Relaxed structures: BaSrPdAl

In BaSrPdAl, one Al atom in 7 was replaced by Ni, Zn or In. All runs used one cell of 28 atoms, in which the atoms and the lattice relaxed.

BaSrPdAl (R3m), relaxed in r2SCAN+rVV10:
{"group": "R3m", "cell": {"a": 4.417, "c": 25.703}, "sites": [["Al", "3a", 0, 0, 0.5764], ["Ba", "3a", 0, 0, 0], ["Pd", "3a", 0, 0, 0.2427], ["Sr", "3a", 0, 0, 0.8265]]}

BaSrPdAl (R3m), relaxed in HSE06:
{"group": "R3m", "cell": {"a": 4.46, "c": 25.848}, "sites": [["Al", "3a", 0, 0, 0.4233], ["Ba", "3a", 0, 0, 0.001], ["Pd", "3a", 0, 0, 0.7575], ["Sr", "3a", 0, 0, 0.1726]]}

BaSrPdAl (R3m), relaxed in HSE12s:
{"group": "R3m", "cell": {"a": 4.463, "c": 25.797}, "sites": [["Al", "3a", 0, 0, 0.5768], ["Ba", "3a", 0, 0, 0.9993], ["Pd", "3a", 0, 0, 0.2422], ["Sr", "3a", 0, 0, 0.8273]]}

Ni substituting for Al in BaSrPdAl (R3m), 1 in 7, relaxed in r2SCAN:
{"group": "R3", "cell": {"a": 11.717, "c": 25.676}, "sites": [["Al", "9b", 0.0446, 0.2364, 0.6616], ["Al", "9b", 0.1452, 0.7166, 0.9951], ["Ba", "3a", 0, 0, 0.5719], ["Ba", "9b", 0.0501, 0.2385, 0.2377], ["Ba", "9b", 0.1511, 0.7115, 0.5753], ["Ni", "3a", 0, 0, 0.993], ["Pd", "3a", 0, 0, 0.3292], ["Pd", "9b", 0.047, 0.2409, 0.9954], ["Pd", "9b", 0.1395, 0.7112, 0.3293], ["Sr", "3a", 0, 0, 0.7449], ["Sr", "9b", 0.0508, 0.2396, 0.4115], ["Sr", "9b", 0.1523, 0.7126, 0.7413]]}

Ni substituting for Al in BaSrPdAl (R3m), 1 in 7, relaxed in PBEsol:
{"group": "R3", "cell": {"a": 11.615, "c": 24.741}, "sites": [["Al", "9b", 0.045, 0.2374, 0.6614], ["Al", "9b", 0.1442, 0.716, 0.9952], ["Ba", "3a", 0, 0, 0.5711], ["Ba", "9b", 0.0491, 0.2377, 0.2372], ["Ba", "9b", 0.1513, 0.7114, 0.574], ["Ni", "3a", 0, 0, 0.9923], ["Pd", "3a", 0, 0, 0.3297], ["Pd", "9b", 0.0476, 0.2403, 0.9952], ["Pd", "9b", 0.1404, 0.7116, 0.3294], ["Sr", "3a", 0, 0, 0.7455], ["Sr", "9b", 0.0501, 0.2395, 0.4127], ["Sr", "9b", 0.1535, 0.7129, 0.7425]]}

Ni substituting for Al in BaSrPdAl (R3m), 1 in 7, relaxed in r2SCAN+rVV10:
{"group": "R3", "cell": {"a": 11.656, "c": 25.369}, "sites": [["Al", "9b", 0.0446, 0.2365, 0.6616], ["Al", "9b", 0.1453, 0.717, 0.9952], ["Ba", "3a", 0, 0, 0.5708], ["Ba", "9b", 0.0502, 0.2385, 0.2367], ["Ba", "9b", 0.151, 0.7112, 0.5742], ["Ni", "3a", 0, 0, 0.9929], ["Pd", "3a", 0, 0, 0.3293], ["Pd", "9b", 0.0467, 0.2401, 0.9954], ["Pd", "9b", 0.1393, 0.7111, 0.3292], ["Sr", "3a", 0, 0, 0.7459], ["Sr", "9b", 0.0509, 0.2398, 0.4125], ["Sr", "9b", 0.1524, 0.7127, 0.7424]]}

Ni substituting for Al in BaSrPdAl (R3m), 1 in 7, relaxed in HSE06:
{"group": "R3", "cell": {"a": 11.795, "c": 25.483}, "sites": [["Al", "9b", 0.0496, 0.8124, 0.9572], ["Al", "9b", 0.1425, 0.4325, 0.291], ["Ba", "3a", 0, 0, 0.7142], ["Ba", "9b", 0.0447, 0.8187, 0.3763], ["Ba", "9b", 0.1456, 0.4283, 0.7149], ["Ni", "3a", 0, 0, 0.2936], ["Pd", "3a", 0, 0, 0.9559], ["Pd", "9b", 0.0436, 0.805, 0.623], ["Pd", "9b", 0.1342, 0.4202, 0.9571], ["Sr", "3a", 0, 0, 0.5402], ["Sr", "9b", 0.0461, 0.8206, 0.2117], ["Sr", "9b", 0.1447, 0.4263, 0.5406]]}

Ni substituting for Al in BaSrPdAl (R3m), 1 in 7, relaxed in HSE12s:
{"group": "R3", "cell": {"a": 11.802, "c": 25.464}, "sites": [["Al", "9b", 0.0496, 0.8128, 0.1002], ["Al", "9b", 0.143, 0.4334, 0.434], ["Ba", "3a", 0, 0, 0.8576], ["Ba", "9b", 0.0447, 0.819, 0.5191], ["Ba", "9b", 0.1458, 0.4281, 0.8582], ["Ni", "3a", 0, 0, 0.4363], ["Pd", "3a", 0, 0, 0.0985], ["Pd", "9b", 0.0434, 0.8047, 0.7655], ["Pd", "9b", 0.1325, 0.4184, 0.0997], ["Sr", "3a", 0, 0, 0.6827], ["Sr", "9b", 0.046, 0.8208, 0.3547], ["Sr", "9b", 0.1449, 0.426, 0.6832]]}

Zn substituting for Al in BaSrPdAl (R3m), 1 in 7, relaxed in r2SCAN:
{"group": "R3", "cell": {"a": 11.774, "c": 25.747}, "sites": [["Al", "9b", 0.0465, 0.8102, 0.1005], ["Al", "9b", 0.1428, 0.431, 0.4334], ["Ba", "3a", 0, 0, 0.8567], ["Ba", "9b", 0.0479, 0.8119, 0.521], ["Ba", "9b", 0.1429, 0.4288, 0.8574], ["Pd", "3a", 0, 0, 0.0999], ["Pd", "9b", 0.0459, 0.8082, 0.7662], ["Pd", "9b", 0.1378, 0.4222, 0.0998], ["Sr", "3a", 0, 0, 0.6834], ["Sr", "9b", 0.0475, 0.8115, 0.3527], ["Sr", "9b", 0.1435, 0.4288, 0.6843], ["Zn", "3a", 0, 0, 0.4329]]}

Zn substituting for Al in BaSrPdAl (R3m), 1 in 7, relaxed in PBEsol:
{"group": "R3", "cell": {"a": 11.671, "c": 24.818}, "sites": [["Al", "9b", 0.0467, 0.8101, 0.9576], ["Al", "9b", 0.1426, 0.4306, 0.2908], ["Ba", "3a", 0, 0, 0.7147], ["Ba", "9b", 0.0473, 0.8119, 0.3793], ["Ba", "9b", 0.1431, 0.4291, 0.7152], ["Pd", "3a", 0, 0, 0.9567], ["Pd", "9b", 0.0459, 0.8082, 0.6234], ["Pd", "9b", 0.1385, 0.423, 0.9571], ["Sr", "3a", 0, 0, 0.5398], ["Sr", "9b", 0.0476, 0.8123, 0.2087], ["Sr", "9b", 0.1433, 0.4285, 0.5404], ["Zn", "3a", 0, 0, 0.2905]]}

Zn substituting for Al in BaSrPdAl (R3m), 1 in 7, relaxed in r2SCAN+rVV10:
{"group": "R3", "cell": {"a": 11.714, "c": 25.445}, "sites": [["Al", "9b", 0.045, 0.2357, 0.2333], ["Al", "9b", 0.1436, 0.7133, 0.5663], ["Ba", "3a", 0, 0, 0.1424], ["Ba", "9b", 0.0474, 0.2377, 0.8083], ["Ba", "9b", 0.1453, 0.7145, 0.1446], ["Pd", "3a", 0, 0, 0.9001], ["Pd", "9b", 0.0489, 0.244, 0.5667], ["Pd", "9b", 0.1413, 0.7124, 0.9004], ["Sr", "3a", 0, 0, 0.3176], ["Sr", "9b", 0.0483, 0.238, 0.9834], ["Sr", "9b", 0.1452, 0.7143, 0.3149], ["Zn", "3a", 0, 0, 0.567]]}

Zn substituting for Al in BaSrPdAl (R3m), 1 in 7, relaxed in HSE06:
{"group": "R3", "cell": {"a": 11.844, "c": 25.593}, "sites": [["Al", "9b", 0.0449, 0.2354, 0.6616], ["Al", "9b", 0.1433, 0.7125, 0.9946], ["Ba", "3a", 0, 0, 0.5719], ["Ba", "9b", 0.047, 0.2375, 0.2378], ["Ba", "9b", 0.1444, 0.7149, 0.574], ["Pd", "3a", 0, 0, 0.3287], ["Pd", "9b", 0.0497, 0.2467, 0.9954], ["Pd", "9b", 0.1416, 0.7126, 0.3292], ["Sr", "3a", 0, 0, 0.7453], ["Sr", "9b", 0.0477, 0.2376, 0.4109], ["Sr", "9b", 0.144, 0.7145, 0.7429], ["Zn", "3a", 0, 0, 0.9954]]}

Zn substituting for Al in BaSrPdAl (R3m), 1 in 7, relaxed in HSE12s:
{"group": "R3", "cell": {"a": 11.849, "c": 25.574}, "sites": [["Al", "9b", 0.0448, 0.2351, 0.2329], ["Al", "9b", 0.1434, 0.7126, 0.5659], ["Ba", "3a", 0, 0, 0.1429], ["Ba", "9b", 0.0471, 0.2376, 0.8089], ["Ba", "9b", 0.1442, 0.7149, 0.1451], ["Pd", "3a", 0, 0, 0.9004], ["Pd", "9b", 0.0496, 0.2471, 0.5672], ["Pd", "9b", 0.1415, 0.7126, 0.9009], ["Sr", "3a", 0, 0, 0.3169], ["Sr", "9b", 0.0477, 0.2377, 0.9825], ["Sr", "9b", 0.1436, 0.7146, 0.3145], ["Zn", "3a", 0, 0, 0.5669]]}

In substituting for Al in BaSrPdAl (R3m), 1 in 7, relaxed in r2SCAN:
{"group": "R3", "cell": {"a": 11.843, "c": 25.882}, "sites": [["Al", "9b", 0.0463, 0.8107, 0.1002], ["Al", "9b", 0.1452, 0.4341, 0.4334], ["Ba", "3a", 0, 0, 0.857], ["Ba", "9b", 0.0487, 0.8077, 0.5225], ["Ba", "9b", 0.1424, 0.4281, 0.856], ["In", "3a", 0, 0, 0.4336], ["Pd", "3a", 0, 0, 0.1], ["Pd", "9b", 0.0454, 0.8074, 0.7662], ["Pd", "9b", 0.1281, 0.4118, 0.1001], ["Sr", "3a", 0, 0, 0.6836], ["Sr", "9b", 0.0485, 0.8076, 0.3519], ["Sr", "9b", 0.1429, 0.4282, 0.6847]]}

In substituting for Al in BaSrPdAl (R3m), 1 in 7, relaxed in PBEsol:
{"group": "R3", "cell": {"a": 11.759, "c": 24.864}, "sites": [["Al", "9b", 0.0462, 0.8105, 0.1003], ["Al", "9b", 0.1448, 0.4338, 0.4335], ["Ba", "3a", 0, 0, 0.8577], ["Ba", "9b", 0.0492, 0.8076, 0.5233], ["Ba", "9b", 0.1425, 0.4284, 0.8569], ["In", "3a", 0, 0, 0.4334], ["Pd", "3a", 0, 0, 0.1003], ["Pd", "9b", 0.0452, 0.8072, 0.7662], ["Pd", "9b", 0.1293, 0.4132, 0.1001], ["Sr", "3a", 0, 0, 0.6827], ["Sr", "9b", 0.0486, 0.8071, 0.3509], ["Sr", "9b", 0.1432, 0.4285, 0.6839]]}

In substituting for Al in BaSrPdAl (R3m), 1 in 7, relaxed in r2SCAN+rVV10:
{"group": "R3", "cell": {"a": 11.785, "c": 25.556}, "sites": [["Al", "9b", 0.0443, 0.2322, 0.2333], ["Al", "9b", 0.144, 0.7131, 0.5666], ["Ba", "3a", 0, 0, 0.1418], ["Ba", "9b", 0.0478, 0.2385, 0.8096], ["Ba", "9b", 0.1413, 0.7155, 0.1432], ["In", "3a", 0, 0, 0.5665], ["Pd", "3a", 0, 0, 0.8999], ["Pd", "9b", 0.0493, 0.2545, 0.5665], ["Pd", "9b", 0.1405, 0.7121, 0.9005], ["Sr", "3a", 0, 0, 0.3176], ["Sr", "9b", 0.0482, 0.2386, 0.9829], ["Sr", "9b", 0.1411, 0.7152, 0.3158]]}

In substituting for Al in BaSrPdAl (R3m), 1 in 7, relaxed in HSE06:
{"group": "R3", "cell": {"a": 11.903, "c": 25.719}, "sites": [["Al", "9b", 0.047, 0.8112, 0.9575], ["Al", "9b", 0.1455, 0.4349, 0.2908], ["Ba", "3a", 0, 0, 0.7145], ["Ba", "9b", 0.0488, 0.8076, 0.3797], ["Ba", "9b", 0.1426, 0.428, 0.7133], ["In", "3a", 0, 0, 0.2909], ["Pd", "3a", 0, 0, 0.9572], ["Pd", "9b", 0.045, 0.8066, 0.6232], ["Pd", "9b", 0.127, 0.4112, 0.957], ["Sr", "3a", 0, 0, 0.5404], ["Sr", "9b", 0.0486, 0.8073, 0.2088], ["Sr", "9b", 0.1432, 0.428, 0.5417]]}

In substituting for Al in BaSrPdAl (R3m), 1 in 7, relaxed in HSE12s:
{"group": "R3", "cell": {"a": 11.906, "c": 25.697}, "sites": [["Al", "9b", 0.0468, 0.8111, 0.1005], ["Al", "9b", 0.1453, 0.4347, 0.4338], ["Ba", "3a", 0, 0, 0.8576], ["Ba", "9b", 0.0488, 0.8073, 0.523], ["Ba", "9b", 0.1425, 0.428, 0.8565], ["In", "3a", 0, 0, 0.434], ["Pd", "3a", 0, 0, 0.0996], ["Pd", "9b", 0.0451, 0.8068, 0.7657], ["Pd", "9b", 0.1272, 0.4113, 0.0995], ["Sr", "3a", 0, 0, 0.6832], ["Sr", "9b", 0.0487, 0.8072, 0.3515], ["Sr", "9b", 0.1432, 0.4281, 0.6844]]}
